Cubic Zr3VNi8Ga4 from first principles

Zr3VNi8Ga4 was derived from VNi2Ga (Fm-3m) by replacing 75% of the V by Zr in an ordered pattern.

Method
r2SCAN: meta-GGA DFT (VASP), gave the structure
PET-OMat-S: machine-learned potential, relaxed for itself

Computing times, on virtual CPUs of a shared Intel Xeon server
Method | k-points | One run
r2SCAN (VASP) | 5×5×5 | not given
r2SCAN (GPAW) | 5×5×5 | 23 min on 8 CPUs
MGGAC (VASP) | 5×5×5 | not given
PET-OMat-S | n/a | under 1 s on 1 CPU
One run is the wall time to compute the 16-atom cell from scratch, at fixed geometry with those k-points, plus any analysis of its bands, orbitals and charges, which differs between methods.

The properties listed below are for a state with no moment on Ni. The density of states is a broadened average over interpolated bands, and can be 20% or more from the value at the Fermi level itself.

Properties
Formation energy (eV/atom): r2SCAN gives −0.514, PET-OMat-S gives −0.489
Volume per atom (Å³): r2SCAN gives 13.45, PET-OMat-S gives 13.72
Bulk modulus (GPa): PET-OMat-S gives 158
Density of states within 0.4 eV of E_F (states/eV per atom): r2SCAN gives 0.65

It has no band gap in r2SCAN, and the states at the Fermi level are mainly Ni d.

Stability
At 0 K, PET-OMat-S finds a vibration that is very soft or unstable. Its r2SCAN energy of mixing from VNi2Ga and ZrNi2Ga in the Fm-3m structure is −14 meV/atom.

Structure
Cubic, Pm-3m (No. 221), with a = 5.992 Å
Zr 3d (0, 0, 1/2)
V 1b (1/2, 1/2, 1/2)
Ni 8g (0.268, 0.268, 0.268)
Ga 3c (0, 1/2, 1/2), 1a (0, 0, 0)